KBiF4 (Cmmm)

This crystal was modelled from AgBiF4 (Cmmm; itself made from FeF2 by substitution) by replacing Ag by K.

PBEsol: plane-wave DFT, gave the structure
HSEsol: hybrid DFT, at the PBEsol geometry
SevenNet-l3i5: machine-learned potential, relaxed for itself
r2SCAN: meta-GGA DFT, relaxed for itself

Computing times, on virtual CPUs of a shared Intel Xeon (Granite Rapids) server
Method | k-points | One run
PBEsol | 7×7×10 | 77 s on 1 CPU
r2SCAN | 7×7×10 | 81 s on 1 CPU
HSEsol | 4×4×6 | 1.9 min on 2 CPUs
SevenNet-l3i5 | n/a | under 1 s on 1 CPU
One run is the wall time to compute the 6-atom cell from scratch, at fixed geometry with those k-points, plus any analysis of its bands, orbitals and charges, which differs between methods.

A machine-learned potential finds that this structure, once disturbed, distorts and gains at least 50 meV per atom. Spin-orbit coupling is left out of the properties listed below, though the crystal holds Bi.

The crystal is orthorhombic (Cmmm). Its primitive cell in POSCAR format:
KBiF4
1.0
4.1067 -3.9762 0
4.1067 3.9762 0
0 0 3.7425
F K Bi
4 1 1
Direct
0.7232 0.2768 0
0.1701 0.1701 0.5
0.2768 0.7232 0
0.8299 0.8299 0.5
0.5 0.5 0.5
0 0 0

K has 6 F at 2.58 to 2.71 Å; Bi has 6 F at 2.20 to 2.34 Å.

Property | PBEsol | HSEsol | SevenNet-l3i5 | r2SCAN
Band gap (eV) | 3.18 | 4.47 | n/a | 3.59
Formation energy (eV/atom) | −2.503 | n/a | −2.593 | −2.658
Volume per atom (Å³) | 20.37 | n/a | 21.23 | 20.30
Bulk modulus (GPa) | 30 | n/a | 27 | n/a
Shear modulus (GPa) | 9 | n/a | 11 | n/a
Highest TO phonon at Γ (cm⁻¹) | 441 | n/a | 446 | n/a

In PBEsol the gap is indirect; the valence edge is mainly F p and Bi s; the conduction edge is mainly Bi p.

At 0 K, PBEsol finds it unstable, with imaginary vibration at the zone centre (down to 48i cm⁻¹).